Trigonal Li8MnO6 from first principles

The starting structure is Materials Project mp-755817.

Method
VASP relaxed the atoms and the lattice in PBE+U, with PBE PAW potentials (Li_sv, O, Mn_pv), a 520 eV cutoff, Gaussian smearing of 0.05 eV, U = 3.9 eV on Mn d and 5×5×5 k-points along the computed cell's own vectors. r2SCAN was run once at that geometry, with no U, from the same starting spins. The spins are collinear and spin–orbit coupling is left out, so no moment has an orbital part. An atom's moment is the part within a sphere round it, so the atoms' moments needn't add up to the cell's. In a test, such moments on V to Ni lay typically 0.2 to 0.4 μB from measured ordered moments.

Computing times, on virtual CPUs of a shared Intel Xeon server
Method | k-points | Work | Runs | Total CPU time
PBE+U (VASP) | 5×5×5 | 1 cell of 15 atoms, relaxed | 2 | 4.7 min
r2SCAN (VASP) | 5×5×5 | 1 cell of 15 atoms, fixed geometry | 1 | 13 min
A total includes any relaxation, mostly from another method's geometry, and further runs for band edges, spin states, other properties or references, whose cells and meshes can differ.

The PBE+U formation energy is against the pure elements, each relaxed by the same method but with no U on Mn. It includes the fitted corrections of Wang et al. (2021) that the Materials Project uses: −0.687 eV for each O and −1.668 eV for each Mn. In a test on known compounds, such values lay typically 0.05 eV per atom from measured enthalpies, and over 0.18 in one case of ten. It doesn't show whether the crystal is stable against other compounds.

Structure
The crystal is trigonal, R-3 (No. 148, hexagonal axes), with a = 5.372 Å, c = 14.866 Å. These and the sites are of the conventional cell, and the computed one has 15 atoms.

Element | Site | Position | Spin moment in PBE+U (μB) | Spin moment in r2SCAN (μB)
Li | 18f | 0.3724, 0.0190, 0.1170 | 0.00 | 0.00
Li | 6c | 0, 0, 0.3420 | 0.00 | 0.00
O | 18f | 0.3719, 0.0260, 0.2558 | −0.03 | 0.00
Mn | 3a | 0, 0, 0 | 3.15 | 2.92

Results
Net spin moment of the 15-atom cell: PBE+U gives 3.00 μB, r2SCAN gives 3.00 μB
Formation energy: PBE+U gives −2.108 eV/atom
Volume: PBE+U gives 8.26 Å³ per atom

In PBE+U the state given has parallel spins, and a gap at the computed k-points. Its spins started with sizes of 5 μB on Mn. The crystal was relaxed from a start with parallel spins. No other order was tried, so the true one is left open. The relaxation kept the symmetry of the atoms and their starting spins. Any distortions of under 0.02 Å were then averaged out.